Relaxed structures: SnGe3

Films of SnGe3 with (100) faces were cut to different thicknesses. Hydrogen caps every broken bond. Indices refer to the conventional cell of the ordered crystal (C2). On the cubic axes of the simpler crystal in which Ge and Sn aren't told apart, (100) is of the type {110}. The in-plane lattice was held at the bulk's, and all atoms relaxed.

SnGe3 (C2), relaxed in r2SCAN:
{"group": "C2", "cell": {"a": 13.171, "b": 5.898, "c": 8.363, "beta": 108.26}, "sites": [["Ge", "2b", 0, 0.3301, 0.5], ["Ge", "4c", 0.0081, 0.0829, 0.2667], ["Ge", "4c", 0.1655, 0.5646, 0.5733], ["Ge", "4c", 0.1679, 0.6042, 0.0961], ["Ge", "4c", 0.1681, 0.8317, 0.3439], ["Sn", "2a", 0, 0.3353, 0], ["Sn", "4c", 0.1657, 0.8339, 0.8256]]}

SnGe3 (C2), relaxed in PBEsol:
{"group": "C2", "cell": {"a": 13.155, "b": 5.891, "c": 8.351, "beta": 108.26}, "sites": [["Ge", "2b", 0, 0.3305, 0.5], ["Ge", "4c", 0.0081, 0.0828, 0.2666], ["Ge", "4c", 0.1655, 0.5642, 0.5732], ["Ge", "4c", 0.1678, 0.6045, 0.096], ["Ge", "4c", 0.168, 0.832, 0.3442], ["Sn", "2a", 0, 0.335, 0], ["Sn", "4c", 0.1659, 0.8338, 0.8254]]}

The (100) surface of SnGe3 (C2), 4.2 Å film, hydrogen-capped, relaxed in r2SCAN:
16
Lattice="5.8976 0 0 0 8.3625 0 0 0 18.0021" pbc="T T F"
H 5.882 6.19 6.493
H 2.635 0.202 6.763
H 5.76 2.203 6.804
H 2.531 4.003 6.755
Sn 4.909 6.249 7.914
Ge 3.536 0.117 8.007
Ge 3.406 4.097 8.015
Ge 4.876 2.149 8.062
Ge 1.927 4.15 9.94
Ge 0.457 2.202 9.987
Ge 0.587 6.182 9.995
Sn 1.961 0.05 10.088
H 5.48 2.295 11.247
H 2.811 4.096 11.198
H 5.584 6.097 11.239
H 2.933 0.109 11.509

The (100) surface of SnGe3 (C2), 4.2 Å film, hydrogen-capped, relaxed in PBEsol:
16
Lattice="5.8907 0 0 0 8.3507 0 0 0 18.0021" pbc="T T F"
H 5.877 6.184 6.491
H 2.519 4.001 6.744
H 2.623 0.199 6.755
H 5.768 2.198 6.796
Sn 4.902 6.24 7.919
Ge 3.531 0.116 8.01
Ge 3.402 4.093 8.014
Ge 4.873 2.146 8.062
Ge 1.928 4.144 9.94
Ge 0.457 2.198 9.988
Ge 0.586 6.175 9.992
Sn 1.957 0.05 10.084
H 2.822 4.092 11.206
H 5.568 6.092 11.247
H 5.464 2.289 11.258
H 2.931 0.106 11.511

The (100) surface of SnGe3 (C2), 10.4 Å film, hydrogen-capped, relaxed in r2SCAN:
28
Lattice="5.8976 0 0 0 8.3625 0 0 0 24.2485" pbc="T T F"
H 5.824 6.064 6.45
H 2.748 0.236 6.644
H 5.816 2.334 6.883
H 2.442 3.978 6.858
Ge 3.593 0.135 7.928
Sn 4.9 6.212 7.901
Ge 4.889 2.193 8.105
Ge 3.35 4.089 8.097
Sn 1.973 0.067 9.989
Ge 0.583 6.199 10.002
Ge 0.405 2.184 10.101
Ge 1.942 4.139 10.103
Ge 4.885 2.118 12.124
Ge 3.433 4.118 12.083
Sn 4.929 6.299 12.124
Ge 3.433 0.118 12.165
Ge 1.942 0.096 14.145
Ge 0.405 2.051 14.147
Ge 0.583 6.399 14.247
Sn 1.973 4.169 14.26
Ge 4.889 2.042 16.144
Ge 3.35 0.147 16.152
Ge 3.593 4.1 16.32
Sn 4.9 6.386 16.348
H 2.442 0.258 17.391
H 5.816 1.901 17.366
H 2.748 3.999 17.604
H 5.824 6.534 17.799

The (100) surface of SnGe3 (C2), 10.4 Å film, hydrogen-capped, relaxed in PBEsol:
28
Lattice="5.8907 0 0 0 8.3507 0 0 0 24.2485" pbc="T T F"
H 5.819 6.048 6.455
H 2.74 0.23 6.638
H 5.824 2.342 6.877
H 2.422 3.98 6.856
Ge 3.592 0.134 7.933
Sn 4.893 6.201 7.913
Ge 4.885 2.194 8.107
Ge 3.341 4.085 8.104
Sn 1.973 0.069 9.989
Ge 0.583 6.192 10.007
Ge 0.404 2.182 10.104
Ge 1.939 4.134 10.111
Ge 4.88 2.115 12.124
Ge 3.43 4.113 12.086
Sn 4.923 6.29 12.124
Ge 3.43 0.116 12.163
Ge 1.939 0.096 14.137
Ge 0.404 2.047 14.144
Ge 0.583 6.388 14.241
Sn 1.973 4.16 14.26
Ge 3.341 0.144 16.145
Ge 4.885 2.035 16.142
Ge 3.592 4.096 16.315
Sn 4.893 6.379 16.336
H 2.422 0.25 17.393
H 5.824 1.888 17.371
H 2.74 3.999 17.611
H 5.819 6.533 17.794

The (100) surface of SnGe3 (C2), 16.7 Å film, hydrogen-capped, relaxed in r2SCAN:
40
Lattice="5.8976 0 0 0 8.3625 0 0 0 30.495" pbc="T T F"
H 5.807 6.087 6.417
H 2.726 0.256 6.676
H 2.462 3.96 6.83
H 5.834 2.319 6.906
Ge 3.589 0.141 7.947
Sn 4.897 6.219 7.878
Ge 4.894 2.191 8.121
Ge 3.356 4.087 8.077
Sn 1.975 0.067 10.015
Ge 0.58 6.201 9.979
Ge 0.411 2.186 10.119
Ge 1.944 4.143 10.081
Ge 4.889 2.12 12.147
Ge 3.435 4.116 12.059
Sn 4.928 6.306 12.104
Ge 3.434 0.129 12.199
Ge 1.953 0.121 14.202
Ge 0.373 2.048 14.212
Sn 1.967 4.154 14.224
Ge 0.618 6.409 14.198
Ge 3.322 0.124 16.283
Ge 4.902 2.051 16.293
Ge 3.566 4.125 16.297
Sn 4.915 6.38 16.271
Ge 1.94 0.052 18.348
Ge 0.485 2.043 18.296
Sn 1.979 4.229 18.391
Ge 0.486 6.418 18.436
Ge 4.893 6.392 20.414
Ge 3.36 8.349 20.376
Sn 4.924 2.105 20.48
Ge 3.529 4.333 20.516
Ge 0.408 6.447 22.418
Ge 1.946 8.343 22.374
Ge 0.64 2.031 22.547
Sn 1.948 4.315 22.617
H 2.885 8.215 23.589
H 5.41 6.574 23.665
H 5.675 1.916 23.819
H 2.858 4.448 24.078

The (100) surface of SnGe3 (C2), 16.7 Å film, hydrogen-capped, relaxed in PBEsol:
40
Lattice="5.8907 0 0 0 8.3507 0 0 0 30.495" pbc="T T F"
H 5.803 6.075 6.426
H 2.716 0.253 6.677
H 2.443 3.961 6.83
H 5.842 2.325 6.907
Sn 4.889 6.21 7.893
Ge 3.587 0.14 7.959
Ge 4.891 2.192 8.129
Ge 3.349 4.085 8.087
Sn 1.974 0.069 10.022
Ge 0.578 6.195 9.989
Ge 0.412 2.185 10.128
Ge 1.942 4.14 10.092
Ge 3.431 4.113 12.066
Sn 4.922 6.298 12.111
Ge 3.432 0.13 12.203
Ge 4.884 2.119 12.151
Ge 1.952 0.124 14.201
Ge 0.37 2.044 14.214
Sn 1.964 4.145 14.23
Ge 0.622 6.4 14.199
Ge 3.315 0.125 16.281
Ge 4.897 2.044 16.294
Ge 3.567 4.119 16.296
Sn 4.909 6.375 16.265
Ge 1.939 0.05 18.344
Ge 0.486 2.039 18.292
Sn 1.977 4.221 18.384
Ge 0.486 6.407 18.429
Ge 4.887 6.38 20.403
Ge 3.357 8.334 20.367
Sn 4.919 2.1 20.473
Ge 3.523 4.324 20.506
Ge 0.403 6.435 22.408
Ge 1.945 8.327 22.366
Ge 0.642 2.029 22.536
Sn 1.944 4.31 22.602
H 2.897 8.194 23.588
H 5.388 6.558 23.665
H 5.661 1.916 23.818
H 2.858 4.444 24.069
